Computed properties of Ti2W5Ta (R-3m)

This crystal was modelled from Ti2W5Mo (R-3m; itself made from W by substitution) by replacing Mo by Ta.

Quantum ESPRESSO relaxed the cell in PBE, with GBRV 1.5 ultrasoft PBE pseudopotentials, cutoffs of 50 Ry for the orbitals and 400 Ry for the density, and Gaussian smearing of 0.1 eV. A copy was also relaxed with the machine-learned potential MACE-MPA-0.

Computing times, on virtual CPUs of a shared server
Method | k-points | One run
PBE (Quantum ESPRESSO) | 14×14×14 | 15 min on 16 CPUs
r2SCAN (Quantum ESPRESSO) | 14×14×14 | 2 h on 16 CPUs
MACE-MPA-0 | n/a | under 1 s on 1 CPU
One run is the wall time to compute the 8-atom cell from scratch, at fixed geometry with those k-points, plus any analysis of its bands, orbitals and charges, which differs between methods.

A machine-learned potential finds that this structure, once disturbed, distorts and gains at least 315 meV per atom. The density of states is a broadened average over interpolated bands, and can be 20% or more from the value at the Fermi level itself. The k-mesh alone can make changes of about 3% in the density of states, so its trend here is hardly resolved.

The crystal is trigonal (R-3m). Its primitive cell in JSON:
{"lattice_angstrom": [[-2.976, 0.0, 0.0], [1.488, -2.5773, 0.0], [1.488, 0.8591, 17.6939]], "species": ["Ti", "Ti", "Ta", "W", "W", "W", "W", "W"], "fractional": [[0.7573, 0.8786, 0.6359], [0.2427, 0.1214, 0.3641], [0.0, 0.5, 0.5], [0.5061, 0.253, 0.7591], [0.4939, 0.747, 0.2409], [0.7474, 0.3737, 0.121], [0.0, 0.0, 0.0], [0.2526, 0.6263, 0.879]]}

Property | PBE | MACE-MPA-0
Formation energy (eV/atom) | 0.304 | 0.291
Volume per atom (Å³) | 16.96 | 17.05
Density of states at E_F (states/eV per atom) | 1.00 | n/a

It has no band gap in PBE, and the states at the Fermi level are mainly W d and Ti d.

At 0 K, MACE-MPA-0 finds a vibration that is very soft or unstable. In PBE it is unstable against its elements.